Relaxed structures: Fe2Ni2AsP

Films of Fe2Ni2AsP with (11-20) faces were cut to different thicknesses. Each has the bulk's composition, and bare surfaces. Indices refer to the conventional cell of the ordered crystal (R-3m). The in-plane lattice was held at the bulk's, and all atoms relaxed.

The (11-20) surface of Fe2Ni2AsP (R-3m), 3.7 Å film, spin-polarized, relaxed in PBEsol (VASP):
12
Lattice="6.4531 0 0 -2.1409 6.0715 0 0 0 14.8585" pbc="T T F"
As 3.227 0 6.336
P -1.07 3.036 6.341
Fe 5.475 0.812 6.628
Fe -1.162 5.26 6.628
Ni 3.397 2.244 6.711
Ni 0.915 3.827 6.711
Ni 1.985 0.792 8.148
Ni 2.327 5.28 8.148
Fe -0.092 2.224 8.23
Fe 4.404 3.848 8.23
P 0 0 8.517
As 2.156 3.036 8.523

The (11-20) surface of Fe2Ni2AsP (R-3m), 5.6 Å film, spin-polarized, relaxed in PBEsol (VASP):
18
Lattice="6.4531 0 0 -2.1409 6.0715 0 0 0 16.717" pbc="T T F"
As 3.227 0 6.237
Fe 5.412 0.767 6.586
Ni 3.371 2.226 6.635
P -1.07 3.036 6.614
Ni 0.941 3.845 6.635
Fe -1.1 5.304 6.586
P 0 0 8.358
Ni 2.158 0.672 8.358
Fe 0.003 2.201 8.358
As 2.156 3.036 8.358
Fe 4.31 3.87 8.358
Ni 2.154 5.399 8.358
Fe 5.412 0.767 10.131
Ni 3.371 2.226 10.082
P -1.07 3.036 10.103
Ni 0.941 3.845 10.082
Fe -1.1 5.304 10.131
As 3.227 0 10.48

The (11-20) surface of Fe2Ni2AsP (R-3m), 7.4 Å film, spin-polarized, relaxed in PBEsol (VASP):
24
Lattice="6.4531 0 0 -2.1409 6.0715 0 0 0 18.5755" pbc="T T F"
As 3.227 0 6.132
Fe 5.454 0.747 6.624
Ni 3.385 2.207 6.608
P -1.07 3.036 6.588
Ni 0.927 3.864 6.608
Fe -1.141 5.324 6.624
Ni 2.142 0.68 8.256
Fe 0.012 2.215 8.325
Fe 4.3 3.856 8.325
Ni 2.17 5.392 8.256
As 2.156 3.036 8.352
P 0 0 8.539
P -1.07 3.036 10.036
As 3.227 0 10.224
Fe 5.371 0.82 10.25
Ni 3.24 2.356 10.32
Ni 1.072 3.716 10.32
Fe -1.059 5.251 10.25
P 0 0 11.987
Ni 1.998 0.828 11.968
Fe -0.071 2.289 11.951
Fe 4.383 3.783 11.951
Ni 2.315 5.243 11.968
As 2.156 3.036 12.444
